Relaxed structures: NbSe2

In NbSe2, a fraction x of the Se atoms was replaced by S. Every composition used one cell of 9 atoms with 6 of these sites, and the atoms and the lattice relaxed.

NbSe2 (Cm), relaxed in PBE+D3(BJ) (VASP):
{"group": "Cm", "cell": {"a": 5.928, "b": 3.422, "c": 6.502, "beta": 107.67}, "sites": [["Nb", "2a", 0.3324, 0, 0.9971], ["Se", "2a", 0.0756, 0.5, 0.7266], ["Se", "2a", 0.2563, 0.5, 0.2693]]}

NbS2 (Cm), relaxed in PBE+D3(BJ) (VASP):
{"group": "Cm", "cell": {"a": 5.718, "b": 3.301, "c": 6.177, "beta": 107.94}, "sites": [["Nb", "2a", 0.3324, 0, 0.9971], ["S", "2a", 0.0774, 0.5, 0.7319], ["S", "2a", 0.2545, 0.5, 0.264]]}
